Relaxed structures: NbS2H

In NbS2H, every Nb atom was replaced by V or Sb. Each began in the structure of NbS2H, and the atoms and the lattice relaxed within its symmetry.

NbS2H (R3m), relaxed in LDA (VASP):
{"group": "R3m", "cell": {"a": 3.285, "c": 18.269}, "sites": [["H", "3a", 0, 0, 0.6671], ["Nb", "3a", 0, 0, 0.9998], ["S", "3a", 0, 0, 0.2443], ["S", "3a", 0, 0, 0.4222]]}

VS2H (R3m), relaxed in LDA (VASP):
{"group": "R3m", "cell": {"a": 3.081, "c": 18.081}, "sites": [["H", "3a", 0, 0, 0.6671], ["S", "3a", 0, 0, 0.2473], ["S", "3a", 0, 0, 0.4192], ["V", "3a", 0, 0, 0.9998]]}

SbS2H (R3m), unstable to distortion according to a learned potential, relaxed in LDA (VASP):
{"group": "R3m", "cell": {"a": 3.702, "c": 15.611}, "sites": [["H", "3a", 0, 0, 0.6636], ["S", "3a", 0, 0, 0.2245], ["S", "3a", 0, 0, 0.4472], ["Sb", "3a", 0, 0, 0.9981]]}

VS2H (R3m), held on the lattice of NbS2H, relaxed in r2SCAN+D3(BJ) (our DFT code):
{"group": "R3m", "cell": {"a": 3.324, "c": 18.774}, "sites": [["H", "3a", 0, 0, 0.3332], ["S", "3a", 0, 0, 0.5857], ["S", "3a", 0, 0, 0.7476], ["V", "3a", 0, 0, 0]]}

VS2H (R3m), held on the lattice of NbS2H, relaxed in rVV10 (our DFT code):
{"group": "R3m", "cell": {"a": 3.37, "c": 18.863}, "sites": [["H", "3a", 0, 0, 0.6668], ["S", "3a", 0, 0, 0.2513], ["S", "3a", 0, 0, 0.4154], ["V", "3a", 0, 0, 0.9999]]}

VS2H (R3m), held on the lattice of NbS2H, relaxed in LDA (VASP):
{"group": "R3m", "cell": {"a": 3.285, "c": 18.265}, "sites": [["H", "3a", 0, 0, 0.6669], ["S", "3a", 0, 0, 0.2507], ["S", "3a", 0, 0, 0.4159], ["V", "3a", 0, 0, 0.9999]]}

VS2H (R3m), held on the lattice of NbS2H, relaxed in HSE06+D3(BJ) (our DFT code):
{"group": "R3m", "cell": {"a": 3.278, "c": 18.043}, "sites": [["H", "3a", 0, 0, 0.6668], ["S", "3a", 0, 0, 0.2501], ["S", "3a", 0, 0, 0.4166], ["V", "3a", 0, 0, 0.9999]]}
